Relaxed structures: Ca2N

Hydrostatic pressure was applied to Ca2N. The atoms and the lattice relaxed at each pressure.

Ca2N (R-3m), relaxed in PBE (VASP):
{"group": "R-3m", "cell": {"a": 3.609, "c": 19.259}, "sites": [["Ca", "6c", 0, 0, 0.2682], ["N", "3a", 0, 0, 0]]}

Ca2N (R-3m), relaxed in PBEsol (GPAW):
{"group": "R-3m", "cell": {"a": 3.566, "c": 19.047}, "sites": [["Ca", "6c", 0, 0, 0.2679], ["N", "3a", 0, 0, 0]]}

Ca2N (R-3m), relaxed in MS2 (VASP):
{"group": "R-3m", "cell": {"a": 3.617, "c": 19.24}, "sites": [["Ca", "6c", 0, 0, 0.2681], ["N", "3a", 0, 0, 0]]}

Ca2N (R-3m), at 1.5 GPa, relaxed in PBE (VASP):
{"group": "R-3m", "cell": {"a": 3.574, "c": 18.821}, "sites": [["Ca", "6c", 0, 0, 0.2667], ["N", "3a", 0, 0, 0]]}

Ca2N (R-3m), at 1.5 GPa, relaxed in MS2 (VASP):
{"group": "R-3m", "cell": {"a": 3.583, "c": 18.834}, "sites": [["Ca", "6c", 0, 0, 0.2668], ["N", "3a", 0, 0, 0]]}

Ca2N (R-3m), at 3 GPa, relaxed in PBE (VASP):
{"group": "R-3m", "cell": {"a": 3.542, "c": 18.473}, "sites": [["Ca", "6c", 0, 0, 0.2655], ["N", "3a", 0, 0, 0]]}

Ca2N (R-3m), at 3 GPa, relaxed in MS2 (VASP):
{"group": "R-3m", "cell": {"a": 3.553, "c": 18.446}, "sites": [["Ca", "6c", 0, 0, 0.2654], ["N", "3a", 0, 0, 0]]}

Ca2N (R-3m), at 4.5 GPa, relaxed in PBE (VASP):
{"group": "R-3m", "cell": {"a": 3.514, "c": 18.182}, "sites": [["Ca", "6c", 0, 0, 0.2645], ["N", "3a", 0, 0, 0]]}

Ca2N (R-3m), at 4.5 GPa, relaxed in PBEsol (GPAW):
{"group": "R-3m", "cell": {"a": 3.478, "c": 18.026}, "sites": [["Ca", "6c", 0, 0, 0.2643], ["N", "3a", 0, 0, 0]]}

Ca2N (R-3m), at 4.5 GPa, relaxed in MS2 (VASP):
{"group": "R-3m", "cell": {"a": 3.526, "c": 18.195}, "sites": [["Ca", "6c", 0, 0, 0.2646], ["N", "3a", 0, 0, 0]]}
